Ga7As4Sb3 (R3m)

This crystal was derived from Al7As4Sb3 (R3m; itself made from AlAs by substitution) by replacing Al by Ga.

Method
r2SCAN: meta-GGA DFT (our DFT code), gave the structure
HISS+SOC: hybrid DFT (our DFT code), at the r2SCAN geometry

Computing times, on virtual CPUs of a shared AMD EPYC server
Method | k-points | One run
r2SCAN (our DFT code) | 7×7×7 | 2.1 min on 2 CPUs
r2SCAN+D4 (VASP) | 7×7×7 | not given
HISS+SOC (our DFT code) | 4×4×4 | 3.3 min on 16 CPUs
One run is the wall time to compute the 14-atom cell from scratch, at fixed geometry with those k-points, plus any analysis of its bands, orbitals and charges, which differs between methods.

For the thermal conductivity, force constants were fitted to randomly displaced supercells, with k-meshes of their own, for the phonons' Boltzmann equation with three-phonon, four-phonon and isotope scattering. The crystal is perfect, ordered and at its 0 K volume, and conduction and scattering by electrons are left out. With r2SCAN or PBEsol, half of about 90 measured crystals came within a fifth and nine in ten within a factor of 2, not counting the softest and most anharmonic, for which no value is given. Where a gap was too narrow for Born charges, long-range dipole forces are left out, which in tests changed a value by up to about 10%. A random alloy can conduct several times less than an ordered one, and tens of times less if its masses differ widely. A learned potential lacks long-range dipole forces, and is typically 10 to 25% from DFT. HISS is a doubly range-separated hybrid on PBE, with exact exchange only at middle range.

Structure
The crystal is trigonal (R3m). Its primitive cell in extended XYZ format, in Å:
14
Lattice="2.0772 3.5978 0 -2.0772 3.5978 0 0 -2.3985 23.7392" pbc="T T T"
Ga 0 4.797 23.518
Ga 0 0 20.291
Ga 0 2.399 17.065
Ga 0 4.797 13.849
Ga 0 0 10.242
Ga 0 2.399 6.615
Ga 0 4.797 3.397
As 0 0 22.752
As 0 2.399 19.525
As 0 4.797 16.299
As 0 4.797 5.849
Sb 0 0 12.877
Sb 0 2.399 9.271
Sb 0 0 2.43

Stability
At 0 K, r2SCAN finds no imaginary vibration at the zone centre.

Properties
Property | Method and value
Band gap (eV) | r2SCAN gives 0.00, HISS+SOC gives 0.15
Formation energy (eV/atom) | r2SCAN gives −0.323
Volume per atom (Å³) | r2SCAN gives 25.34
Mean lattice thermal conductivity at 300 K (W/(m K)) | r2SCAN gives 19.3

It has no band gap in r2SCAN. GAM in the program VASP disagrees on the volume per atom, giving 27.70 Å³. The machine-learned potential PET-OMat-S+D3(BJ) disagrees on the mean lattice thermal conductivity at 300 K, giving 13.2 W/(m K).